Relaxed structures: La8GeP3Te4

In La8GeP3Te4, one Te atom in 8 (site 1 of 2) was replaced by S, Br or I. All runs used one cell of 32 atoms, in which the atoms and the lattice relaxed.

La8GeP3Te4 (R-3m), relaxed in r2SCAN (VASP):
{"group": "R-3m", "cell": {"a": 8.812, "c": 22.354}, "sites": [["Ge", "3a", 0, 0, 0], ["La", "6c", 0, 0, 0.2611], ["La", "18h", 0.0019, 0.501, 0.26], ["P", "9e", 0, 0.5, 0], ["Te", "3b", 0, 0, 0.5], ["Te", "9d", 0, 0.5, 0.5]]}

La8GeP3Te4 (R-3m), relaxed in PBEsol (VASP):
{"group": "R-3m", "cell": {"a": 8.677, "c": 22.036}, "sites": [["Ge", "3a", 0, 0, 0], ["La", "6c", 0, 0, 0.2607], ["La", "18h", 0.0029, 0.5014, 0.2594], ["P", "9e", 0, 0.5, 0], ["Te", "3b", 0, 0, 0.5], ["Te", "9d", 0, 0.5, 0.5]]}

S substituting for Te (site 1 of 2) in La8GeP3Te4 (R-3m), 1 in 8, relaxed in r2SCAN (VASP):
{"group": "R-3m", "cell": {"a": 8.781, "c": 44.282}, "sites": [["Ge", "6c", 0, 0, 0.2522], ["La", "6c", 0, 0, 0.119], ["La", "6c", 0, 0, 0.3801], ["La", "18h", 0.0006, 0.5003, 0.8808], ["La", "18h", 0.0142, 0.5071, 0.6222], ["P", "18h", 0.001, 0.5005, 0.7494], ["S", "3a", 0, 0, 0], ["Te", "3b", 0, 0, 0.5], ["Te", "9d", 0, 0.5, 0.5], ["Te", "9e", 0, 0.5, 0]]}

S substituting for Te (site 1 of 2) in La8GeP3Te4 (R-3m), 1 in 8, relaxed in PBEsol (VASP):
{"group": "R-3m", "cell": {"a": 8.65, "c": 43.605}, "sites": [["Ge", "6c", 0, 0, 0.2525], ["La", "6c", 0, 0, 0.1193], ["La", "6c", 0, 0, 0.3798], ["La", "18h", 0.0003, 0.5001, 0.1193], ["La", "18h", 0.016, 0.508, 0.6226], ["P", "18h", 0.001, 0.5005, 0.7494], ["S", "3a", 0, 0, 0], ["Te", "3b", 0, 0, 0.5], ["Te", "9d", 0, 0.5, 0.5], ["Te", "9e", 0, 0.5, 0]]}

Br substituting for Te (site 1 of 2) in La8GeP3Te4 (R-3m), 1 in 8, relaxed in r2SCAN (VASP):
{"group": "R-3m", "cell": {"a": 8.772, "c": 44.817}, "sites": [["Br", "3a", 0, 0, 0], ["Ge", "6c", 0, 0, 0.2506], ["La", "6c", 0, 0, 0.1193], ["La", "6c", 0, 0, 0.3806], ["La", "18h", 0.0012, 0.5006, 0.6196], ["La", "18h", 0.0022, 0.5011, 0.1197], ["P", "18h", 0.001, 0.5005, 0.7496], ["Te", "3b", 0, 0, 0.5], ["Te", "9d", 0, 0.5, 0.5], ["Te", "9e", 0, 0.5, 0]]}

Br substituting for Te (site 1 of 2) in La8GeP3Te4 (R-3m), 1 in 8, relaxed in PBEsol (VASP):
{"group": "R-3m", "cell": {"a": 8.638, "c": 44.132}, "sites": [["Br", "3a", 0, 0, 0], ["Ge", "6c", 0, 0, 0.2508], ["La", "6c", 0, 0, 0.1195], ["La", "6c", 0, 0, 0.3804], ["La", "18h", 0.0027, 0.5014, 0.12], ["La", "18h", 0.0037, 0.5018, 0.62], ["P", "18h", 0.0008, 0.5004, 0.7497], ["Te", "3b", 0, 0, 0.5], ["Te", "9d", 0, 0.5, 0.5], ["Te", "9e", 0, 0.5, 0]]}

I substituting for Te (site 1 of 2) in La8GeP3Te4 (R-3m), 1 in 8, relaxed in r2SCAN (VASP):
{"group": "R-3m", "cell": {"a": 8.791, "c": 45.005}, "sites": [["Ge", "6c", 0, 0, 0.2507], ["I", "3b", 0, 0, 0.5], ["La", "6c", 0, 0, 0.1192], ["La", "6c", 0, 0, 0.3806], ["La", "18h", 0.0032, 0.5016, 0.6202], ["La", "18h", 0.0037, 0.5019, 0.8814], ["P", "18h", 0.0004, 0.5002, 0.25], ["Te", "3a", 0, 0, 0], ["Te", "9d", 0, 0.5, 0.5], ["Te", "9e", 0, 0.5, 0]]}

I substituting for Te (site 1 of 2) in La8GeP3Te4 (R-3m), 1 in 8, relaxed in PBEsol (VASP):
{"group": "R-3m", "cell": {"a": 8.656, "c": 44.327}, "sites": [["Ge", "6c", 0, 0, 0.2506], ["I", "3b", 0, 0, 0.5], ["La", "6c", 0, 0, 0.1194], ["La", "6c", 0, 0, 0.3804], ["La", "18h", 0.0018, 0.5009, 0.8809], ["La", "18h", 0.0039, 0.502, 0.6204], ["P", "18h", 0.0003, 0.5002, 0.25], ["Te", "3a", 0, 0, 0], ["Te", "9d", 0, 0.5, 0.5], ["Te", "9e", 0, 0.5, 0]]}
